Crystal record: Ge6Se5S (Imm2)

Ge6Se5S was modelled from GeS (Amm2) by replacing 83.3% of the S by Se in an ordered pattern.

Method
The geometry is from r2SCAN+rVV10 (VASP, 500 eV cutoff) under symmetry constraints. Values from rev-vdW-DF2 (VASP) follow a separate relaxation.

Computing times, on virtual CPUs of a shared AMD EPYC server
Method | k-points | One run
r2SCAN+rVV10 (VASP) | 5×5×5 | 3.7 min on 8 CPUs
rev-vdW-DF2 (VASP) | 5×5×5 | 2.2 min on 8 CPUs
OFR2 (VASP) | 5×5×5 | 3.6 min on 4 CPUs
One run is the wall time to compute the 12-atom cell from scratch, at fixed geometry with those k-points, plus any analysis of its bands, orbitals and charges, which differs between methods.

The formation energy's elemental references include the S8 molecule. The density of states is a broadened average over interpolated bands, and can be 20% or more from the value at the Fermi level itself.

Structure
Orthorhombic, Imm2 (No. 44), with a = 7.468 Å, b = 9.116 Å, c = 8.277 Å
Se 2b (1/2, 0, 0.035), 8e (0.249, 0.302, 0.213)
S 2a (0, 0, 0.056)
Ge 4c (0.249, 0, 0.250), 4d (0, 0.280, 0.011), 4d (0, 0.207, 0.512)

Properties
Property | r2SCAN+rVV10 | rev-vdW-DF2
Formation energy (eV/atom) | −0.141 | −0.191
Volume per atom (Å³) | 23.48 | 23.56
Density of states within 0.4 eV of E_F (states/eV per atom) | 0.09 | 0.11

It has no band gap in r2SCAN+rVV10, and the states at the Fermi level are mainly Ge p and Se p.

Stability
Its r2SCAN+rVV10 energy of mixing from GeS and GeSe in the Amm2 structure is +4 meV/atom.